Trigonal TaSn2Se6 from first principles

The starting structure is that of SnSe2 (P-3m1), with 1/3 of the Sn replaced by Ta in one ordered arrangement.

Method
VASP relaxed the cell in PBE+D3(BJ), with PBE PAW potentials (Se, Sn_d, Ta_pv), a 450 eV cutoff, Gaussian smearing of 0.1 eV.

Computing times, on virtual CPUs of a shared server
Method | k-points | One run
PBE+D3(BJ) (VASP) | 10×10×2 | 3 min on 1 CPU
One run is the wall time to compute the 9-atom cell from scratch, at fixed geometry with those k-points, plus any analysis of its bands, orbitals and charges, which differs between methods.

The density of states is a broadened average over interpolated bands, and can be 20% or more from the value at the Fermi level itself.

Properties
Formation energy (eV/atom): PBE+D3(BJ) gives −0.460
Volume per atom (Å³): PBE+D3(BJ) gives 24.10
Density of states at E_F (states/eV per atom): PBE+D3(BJ) gives 0.27

It has no band gap in PBE+D3(BJ), and the states at the Fermi level are mainly Ta d. Local-orbital optB88-vdW in the program CP2K disagrees on the volume per atom, giving 26.04 Å³.

Structure
The crystal is trigonal (P-3m1). Its primitive cell in POSCAR format:
TaSn2Se6
1.0
1.8545 3.2121 0
-3.709 0 0
0 0 18.205
Se Sn Ta
6 2 1
Direct
0.3333 0.6667 0.2397
0.6667 0.3333 0.0854
0.3333 0.6667 0.5803
0.6667 0.3333 0.4197
0.3333 0.6667 0.9146
0.6667 0.3333 0.7603
0 0 0.3297
0 0 0.6703
0 0 0